Computed properties of AgZn2AlS3O (Cm)

AgZn2AlS3O was modelled from AgZn2AlS4 (I-42m) by replacing 25% of the S by O in an ordered pattern.

Our DFT code relaxed the cell in r2SCAN, with our DFT code's soft PAW datasets, plane waves to 500 eV, Gaussian smearing of 0.02 eV. That geometry also served for the hybrid HSE06 (our DFT code). A copy was also relaxed with PBEsol (our DFT code).

Computing times, on virtual CPUs of a shared AMD EPYC server
Method | k-points | One run
r2SCAN (our DFT code) | 7×7×7 | 1.7 min on 1 CPU
PBEsol (our DFT code) | 7×7×7 | 79 s on 1 CPU
r2SCAN+D4 (our DFT code) | 7×7×7 | 56 s on 1 CPU
LMBJ (VASP) | 7×7×7 | not given
HSE06 (our DFT code) | 4×4×4 | 93 s on 1 CPU
One run is the wall time to compute the 8-atom cell from scratch, at fixed geometry with those k-points, plus any analysis of its bands, orbitals and charges, which differs between methods.

The formation energy's elemental references include the S8 molecule.

The crystal is monoclinic, Cm (No. 8), with a = 7.659 Å, b = 7.504 Å, c = 6.182 Å, β = 125.8°. Its sites are Al 2a (0.486, 0, 0.027); O 2a (0.427, 0, 0.264); S 4b (0.361, 0.231, 0.739), 2a (0.847, 0, 0.249); Zn 4b (0.488, 0.226, 0.478); Ag 2a (0.042, 0, 0.025).

Property | Method and value
Band gap (eV) | r2SCAN gives 1.59, HSE06 gives 2.30, PBEsol gives 1.02
Formation energy (eV/atom) | r2SCAN gives −1.130, PBEsol gives −0.965
Volume per atom (Å³) | r2SCAN gives 18.02, PBEsol gives 17.72
Mean static permittivity | r2SCAN gives 9.0
Bulk modulus (GPa) | PBEsol gives 82
Harmonic-mean electron mass (m_e) | r2SCAN gives 0.227, PBEsol gives 0.187

In r2SCAN the gap is indirect; the valence edge is mainly S p and Ag d; the conduction edge is mainly Zn s, S s and Ag s.

At 0 K, r2SCAN finds no imaginary vibration at the zone centre. Its r2SCAN energy of mixing from AgZn2AlS4 and AgZn2AlO4 in the I-42m structure is +40 meV/atom.